Relaxed structures: HfW11Mo9C21

A second Hf atom was put on W sites at different distances from the first, in Hf-doped W4Mo3C7. All runs used one cell of 42 atoms, in which the atoms and the lattice relaxed.

HfW11Mo9C21 (P31m), relaxed in r2SCAN:
{"group": "P31m", "cell": {"a": 5.063, "c": 19.831}, "sites": [["C", "3c", 0, 0.658, 0.9319], ["C", "3c", 0, 0.6591, 0.7824], ["C", "3c", 0, 0.6659, 0.0728], ["C", "3c", 0, 0.666, 0.6412], ["C", "3c", 0, 0.6665, 0.3573], ["C", "3c", 0, 0.667, 0.215], ["C", "3c", 0, 0.667, 0.4994], ["Hf", "1a", 0, 0, 0.8573], ["Mo", "1a", 0, 0, 0.0009], ["Mo", "1a", 0, 0, 0.4287], ["Mo", "1a", 0, 0, 0.5706], ["Mo", "2b", "1/3", "2/3", 0.0007], ["Mo", "2b", "1/3", "2/3", 0.4287], ["Mo", "2b", "1/3", "2/3", 0.5706], ["W", "1a", 0, 0, 0.1432], ["W", "1a", 0, 0, 0.2862], ["W", "1a", 0, 0, 0.7131], ["W", "2b", "1/3", "2/3", 0.1433], ["W", "2b", "1/3", "2/3", 0.2863], ["W", "2b", "1/3", "2/3", 0.7132], ["W", "2b", "1/3", "2/3", 0.8572]]}

HfW11Mo9C21 (P31m), relaxed in PBEsol:
{"group": "P31m", "cell": {"a": 5.034, "c": 19.758}, "sites": [["C", "3c", 0, 0.6581, 0.9318], ["C", "3c", 0, 0.659, 0.7826], ["C", "3c", 0, 0.6659, 0.0725], ["C", "3c", 0, 0.6661, 0.6411], ["C", "3c", 0, 0.6665, 0.3576], ["C", "3c", 0, 0.667, 0.215], ["C", "3c", 0, 0.667, 0.4994], ["Hf", "1a", 0, 0, 0.8573], ["Mo", "1a", 0, 0, 0.0008], ["Mo", "1a", 0, 0, 0.4288], ["Mo", "1a", 0, 0, 0.5706], ["Mo", "2b", "1/3", "2/3", 0.0008], ["Mo", "2b", "1/3", "2/3", 0.4287], ["Mo", "2b", "1/3", "2/3", 0.5705], ["W", "1a", 0, 0, 0.1432], ["W", "1a", 0, 0, 0.2863], ["W", "1a", 0, 0, 0.7131], ["W", "2b", "1/3", "2/3", 0.1433], ["W", "2b", "1/3", "2/3", 0.2864], ["W", "2b", "1/3", "2/3", 0.7131], ["W", "2b", "1/3", "2/3", 0.8572]]}

Hf2W10Mo9C21 (P31m), close pair, relaxed in r2SCAN:
{"group": "P31m", "cell": {"a": 5.086, "c": 19.852}, "sites": [["C", "3c", 0, 0.6489, 0.7856], ["C", "3c", 0, 0.6574, 0.6385], ["C", "3c", 0, 0.6574, 0.9327], ["C", "3c", 0, 0.6659, 0.4982], ["C", "3c", 0, 0.666, 0.0732], ["C", "3c", 0, 0.6669, 0.2149], ["C", "3c", 0, 0.6669, 0.3568], ["Hf", "1a", 0, 0, 0.7127], ["Hf", "1a", 0, 0, 0.8585], ["Mo", "1a", 0, 0, 0.0013], ["Mo", "1a", 0, 0, 0.4283], ["Mo", "1a", 0, 0, 0.5699], ["Mo", "2b", "1/3", "2/3", 0.0012], ["Mo", "2b", "1/3", "2/3", 0.4282], ["Mo", "2b", "1/3", "2/3", 0.5699], ["W", "1a", 0, 0, 0.1434], ["W", "1a", 0, 0, 0.2861], ["W", "2b", "1/3", "2/3", 0.1434], ["W", "2b", "1/3", "2/3", 0.2861], ["W", "2b", "1/3", "2/3", 0.7138], ["W", "2b", "1/3", "2/3", 0.8574]]}

Hf2W10Mo9C21 (P31m), close pair, relaxed in PBEsol:
{"group": "P31m", "cell": {"a": 5.056, "c": 19.78}, "sites": [["C", "3c", 0, 0.6486, 0.7855], ["C", "3c", 0, 0.6574, 0.6384], ["C", "3c", 0, 0.6574, 0.9327], ["C", "3c", 0, 0.666, 0.4984], ["C", "3c", 0, 0.6661, 0.0729], ["C", "3c", 0, 0.6669, 0.2149], ["C", "3c", 0, 0.667, 0.3571], ["Hf", "1a", 0, 0, 0.7127], ["Hf", "1a", 0, 0, 0.8584], ["Mo", "1a", 0, 0, 0.0012], ["Mo", "1a", 0, 0, 0.4284], ["Mo", "1a", 0, 0, 0.5699], ["Mo", "2b", "1/3", "2/3", 0.0013], ["Mo", "2b", "1/3", "2/3", 0.4283], ["Mo", "2b", "1/3", "2/3", 0.5698], ["W", "1a", 0, 0, 0.1434], ["W", "1a", 0, 0, 0.2862], ["W", "2b", "1/3", "2/3", 0.1434], ["W", "2b", "1/3", "2/3", 0.2862], ["W", "2b", "1/3", "2/3", 0.7135], ["W", "2b", "1/3", "2/3", 0.8575]]}

Hf2W10Mo9C21 (P3), middle pair, relaxed in r2SCAN:
{"group": "P3", "cell": {"a": 5.085, "c": 19.858}, "sites": [["C", "3d", 0.0002, 0.6659, 0.0733], ["C", "3d", 0.0003, 0.6666, 0.3568], ["C", "3d", 0.3331, 0.333, 0.2149], ["C", "3d", 0.3332, 0.3324, 0.4981], ["C", "3d", 0.3337, 0.3248, 0.6383], ["C", "3d", 0.3421, 0.3417, 0.9329], ["C", "3d", 0.3439, 0.3334, 0.7856], ["Hf", "1a", 0, 0, 0.8576], ["Hf", "1b", "1/3", "2/3", 0.7135], ["Mo", "1a", 0, 0, 0.0014], ["Mo", "1a", 0, 0, 0.4283], ["Mo", "1a", 0, 0, 0.57], ["Mo", "1b", "1/3", "2/3", 0.0011], ["Mo", "1b", "1/3", "2/3", 0.4282], ["Mo", "1b", "1/3", "2/3", 0.5697], ["Mo", "1c", "2/3", "1/3", 0.0012], ["Mo", "1c", "2/3", "1/3", 0.4282], ["Mo", "1c", "2/3", "1/3", 0.57], ["W", "1a", 0, 0, 0.1434], ["W", "1a", 0, 0, 0.286], ["W", "1a", 0, 0, 0.7132], ["W", "1b", "1/3", "2/3", 0.1434], ["W", "1b", "1/3", "2/3", 0.2861], ["W", "1b", "1/3", "2/3", 0.858], ["W", "1c", "2/3", "1/3", 0.1434], ["W", "1c", "2/3", "1/3", 0.2861], ["W", "1c", "2/3", "1/3", 0.7135], ["W", "1c", "2/3", "1/3", 0.8577]]}

Hf2W10Mo9C21 (P3), middle pair, relaxed in PBEsol:
{"group": "P3", "cell": {"a": 5.054, "c": 19.788}, "sites": [["C", "3d", 0.0002, 0.666, 0.073], ["C", "3d", 0.0004, 0.6666, 0.3571], ["C", "3d", 0.333, 0.3329, 0.2149], ["C", "3d", 0.3332, 0.3324, 0.4982], ["C", "3d", 0.3337, 0.3248, 0.6383], ["C", "3d", 0.3421, 0.3417, 0.9328], ["C", "3d", 0.3436, 0.3334, 0.7855], ["Hf", "1a", 0, 0, 0.8577], ["Hf", "1b", "1/3", "2/3", 0.7134], ["Mo", "1a", 0, 0, 0.0014], ["Mo", "1a", 0, 0, 0.4283], ["Mo", "1a", 0, 0, 0.5699], ["Mo", "1b", "1/3", "2/3", 0.0012], ["Mo", "1b", "1/3", "2/3", 0.4283], ["Mo", "1b", "1/3", "2/3", 0.5697], ["Mo", "1c", "2/3", "1/3", 0.0012], ["Mo", "1c", "2/3", "1/3", 0.4283], ["Mo", "1c", "2/3", "1/3", 0.5698], ["W", "1a", 0, 0, 0.1434], ["W", "1a", 0, 0, 0.2861], ["W", "1a", 0, 0, 0.7132], ["W", "1b", "1/3", "2/3", 0.1434], ["W", "1b", "1/3", "2/3", 0.2862], ["W", "1b", "1/3", "2/3", 0.8579], ["W", "1c", "2/3", "1/3", 0.1434], ["W", "1c", "2/3", "1/3", 0.2862], ["W", "1c", "2/3", "1/3", 0.7133], ["W", "1c", "2/3", "1/3", 0.8578]]}

Hf2W10Mo9C21 (P-62m), far pair, relaxed in r2SCAN:
{"group": "P-62m", "cell": {"a": 5.086, "c": 19.848}, "sites": [["C", "3g", 0, 0.6671, 0.5], ["C", "6i", 0, 0.6563, 0.0695], ["C", "6i", 0, 0.6592, 0.218], ["C", "6i", 0, 0.666, 0.3586], ["Hf", "2e", 0, 0, 0.1427], ["Mo", "1a", 0, 0, 0], ["Mo", "2c", "1/3", "2/3", 0], ["Mo", "2e", 0, 0, 0.4292], ["Mo", "4h", "1/3", "2/3", 0.4291], ["W", "2e", 0, 0, 0.287], ["W", "4h", "1/3", "2/3", 0.1431], ["W", "4h", "1/3", "2/3", 0.2868]]}

Hf2W10Mo9C21 (P-62m), far pair, relaxed in PBEsol:
{"group": "P-62m", "cell": {"a": 5.055, "c": 19.777}, "sites": [["C", "3g", 0, 0.6672, 0.5], ["C", "6i", 0, 0.6565, 0.0694], ["C", "6i", 0, 0.6592, 0.2178], ["C", "6i", 0, 0.6661, 0.3588], ["Hf", "2e", 0, 0, 0.1427], ["Mo", "1a", 0, 0, 0], ["Mo", "2c", "1/3", "2/3", 0], ["Mo", "2e", 0, 0, 0.4293], ["Mo", "4h", "1/3", "2/3", 0.4292], ["W", "2e", 0, 0, 0.287], ["W", "4h", "1/3", "2/3", 0.1432], ["W", "4h", "1/3", "2/3", 0.287]]}
